Relaxed structures: Mo4AlGeC2

In Mo4AlGeC2, one Ge atom in 4 was replaced by Ga, Sb or Pb. All runs used one cell of 32 atoms, in which the atoms and the lattice relaxed.

Ga substituting for Ge in Mo4AlGeC2 (P-6m2), 1 in 4, relaxed in r2SCAN (VASP):
{"group": "P-6m2", "cell": {"a": 6.137, "c": 13.036}, "sites": [["Al", "1c", "1/3", "2/3", 0], ["Al", "3j", 0.3278, 0.1639, 0], ["C", "2i", "2/3", "1/3", 0.2507], ["C", "6n", 0.1665, 0.333, 0.255], ["Ga", "1b", 0, 0, 0.5], ["Ge", "3k", 0.5001, 0.0002, 0.5], ["Mo", "2g", 0, 0, 0.1683], ["Mo", "2h", "1/3", "2/3", 0.3448], ["Mo", "6n", 0.0026, 0.5013, 0.1646], ["Mo", "6n", 0.3411, 0.1706, 0.3442]]}

Ga substituting for Ge in Mo4AlGeC2 (P-6m2), 1 in 4, relaxed in PBEsol (VASP):
{"group": "P-6m2", "cell": {"a": 6.093, "c": 13.013}, "sites": [["Al", "1c", "1/3", "2/3", 0], ["Al", "3j", 0.3298, 0.1649, 0], ["C", "2i", "2/3", "1/3", 0.2511], ["C", "6n", 0.1666, 0.3332, 0.2546], ["Ga", "1b", 0, 0, 0.5], ["Ge", "3k", 0.5004, 0.0007, 0.5], ["Mo", "2g", 0, 0, 0.1676], ["Mo", "2h", "1/3", "2/3", 0.3443], ["Mo", "6n", 0.0023, 0.5012, 0.1648], ["Mo", "6n", 0.3396, 0.1698, 0.3435]]}

Sb substituting for Ge in Mo4AlGeC2 (P-6m2), 1 in 4, relaxed in r2SCAN (VASP):
{"group": "P-6m2", "cell": {"a": 6.175, "c": 13.079}, "sites": [["Al", "1c", "1/3", "2/3", 0], ["Al", "3j", 0.3278, 0.1639, 0], ["C", "2i", "2/3", "1/3", 0.2478], ["C", "6n", 0.1678, 0.3357, 0.2535], ["Ge", "3k", 0.5047, 0.0093, 0.5], ["Mo", "2g", 0, 0, 0.1669], ["Mo", "2h", "1/3", "2/3", 0.3455], ["Mo", "6n", 0.0045, 0.5022, 0.1638], ["Mo", "6n", 0.3413, 0.1706, 0.3393], ["Sb", "1b", 0, 0, 0.5]]}

Sb substituting for Ge in Mo4AlGeC2 (P-6m2), 1 in 4, relaxed in PBEsol (VASP):
{"group": "P-6m2", "cell": {"a": 6.129, "c": 13.056}, "sites": [["Al", "1c", "1/3", "2/3", 0], ["Al", "3j", 0.3296, 0.1648, 0], ["C", "2i", "2/3", "1/3", 0.2482], ["C", "6n", 0.1677, 0.3353, 0.2531], ["Ge", "3k", 0.5036, 0.0073, 0.5], ["Mo", "2g", 0, 0, 0.1665], ["Mo", "2h", "1/3", "2/3", 0.3445], ["Mo", "6n", 0.0039, 0.502, 0.164], ["Mo", "6n", 0.3403, 0.1701, 0.3391], ["Sb", "1b", 0, 0, 0.5]]}

Pb substituting for Ge in Mo4AlGeC2 (P-6m2), 1 in 4, relaxed in r2SCAN (VASP):
{"group": "P-6m2", "cell": {"a": 6.178, "c": 13.119}, "sites": [["Al", "1c", "1/3", "2/3", 0], ["Al", "3j", 0.3224, 0.1612, 0], ["C", "2i", "2/3", "1/3", 0.2434], ["C", "6n", 0.1682, 0.3365, 0.2528], ["Ge", "3k", 0.5053, 0.0106, 0.5], ["Mo", "2g", 0, 0, 0.1678], ["Mo", "2h", "1/3", "2/3", 0.3447], ["Mo", "6n", 0.0064, 0.5032, 0.1612], ["Mo", "6n", 0.3482, 0.1741, 0.3365], ["Pb", "1b", 0, 0, 0.5]]}

Pb substituting for Ge in Mo4AlGeC2 (P-6m2), 1 in 4, relaxed in PBEsol (VASP):
{"group": "P-6m2", "cell": {"a": 6.132, "c": 13.1}, "sites": [["Al", "1c", "1/3", "2/3", 0], ["Al", "3j", 0.326, 0.163, 0], ["C", "2i", "2/3", "1/3", 0.2443], ["C", "6n", 0.1681, 0.3361, 0.2526], ["Ge", "3k", 0.5046, 0.0092, 0.5], ["Mo", "2g", 0, 0, 0.1672], ["Mo", "2h", "1/3", "2/3", 0.3439], ["Mo", "6n", 0.006, 0.503, 0.1619], ["Mo", "6n", 0.3463, 0.1732, 0.3364], ["Pb", "1b", 0, 0, 0.5]]}
